Relaxed structures: PdAu4Ag4

Films of PdAu4Ag4 were cut with (100) or (110) faces. Each has the bulk's composition, and bare surfaces. Indices refer to the conventional cell of the ordered crystal (I4/mmm). The in-plane lattice was held at the bulk's, and all atoms relaxed.

The (100) surface of PdAu4Ag4 (I4/mmm), 8.6 Å film, relaxed in r2SCAN:
18
Lattice="8.7045 0 0 0 4.0482 0 0 0 20.1787" pbc="T T F"
Ag 0 0 6.469
Au 2.949 0 6.566
Au 5.756 0 6.566
Ag 1.467 2.024 7.804
Ag 7.237 2.024 7.804
Pd 4.352 2.024 7.949
Ag 0 0 9.326
Au 2.912 0 9.411
Au 5.792 0 9.411
Au 1.44 2.024 10.767
Au 7.265 2.024 10.767
Ag 4.352 2.024 10.853
Pd 0 0 12.23
Ag 2.885 0 12.374
Ag 5.819 0 12.374
Au 1.403 2.024 13.613
Au 7.301 2.024 13.613
Ag 4.352 2.024 13.71

The (100) surface of PdAu4Ag4 (I4/mmm), 8.6 Å film, relaxed in PBEsol:
18
Lattice="8.5969 0 0 0 4.0159 0 0 0 20.1787" pbc="T T F"
Ag 0 0 6.524
Au 2.909 0 6.605
Au 5.688 0 6.605
Ag 1.447 2.008 7.846
Ag 7.15 2.008 7.846
Pd 4.298 2.008 7.958
Ag 0 0 9.342
Au 2.875 0 9.412
Au 5.722 0 9.412
Au 1.423 2.008 10.767
Ag 4.298 2.008 10.837
Au 7.174 2.008 10.767
Pd 0 0 12.22
Ag 2.851 0 12.333
Ag 5.746 0 12.333
Au 1.39 2.008 13.574
Au 7.207 2.008 13.574
Ag 4.298 2.008 13.655

The (110) surface of PdAu4Ag4 (I4/mmm), 12.2 Å film, relaxed in r2SCAN:
18
Lattice="6.4793 0.0084 0 -1.2696 3.8439 0 0 0 23.1216" pbc="T T F"
Au 0 0 6.526
Ag 3.947 1.304 6.451
Ag 1.263 2.549 6.451
Au 1.957 0.646 8.474
Pd -0.635 1.922 8.5
Au 3.253 3.206 8.474
Au 0 0 10.519
Ag 3.904 1.289 10.53
Ag 1.306 2.563 10.53
Ag 1.941 0.641 12.591
Au -0.635 1.922 12.603
Ag 3.269 3.211 12.591
Pd 0 0 14.621
Au 3.888 1.284 14.648
Au 1.322 2.568 14.648
Au -0.635 1.922 16.595
Ag 1.898 0.627 16.671
Ag 3.312 3.226 16.671

The (110) surface of PdAu4Ag4 (I4/mmm), 12.2 Å film, relaxed in PBEsol:
18
Lattice="6.402 -0.0001 0 -1.2595 3.8133 0 0 0 23.1216" pbc="T T F"
Ag 3.891 1.285 6.517
Ag 1.251 2.528 6.517
Au 0 0 6.585
Au 1.93 0.637 8.516
Pd -0.63 1.907 8.537
Au 3.212 3.176 8.516
Au 0 0 10.536
Ag 3.854 1.273 10.544
Ag 1.288 2.54 10.544
Ag 1.918 0.633 12.577
Au -0.63 1.907 12.585
Ag 3.225 3.18 12.577
Pd 0 0 14.584
Au 3.842 1.269 14.606
Au 1.3 2.544 14.606
Au -0.63 1.907 16.537
Ag 1.881 0.621 16.605
Ag 3.262 3.192 16.605
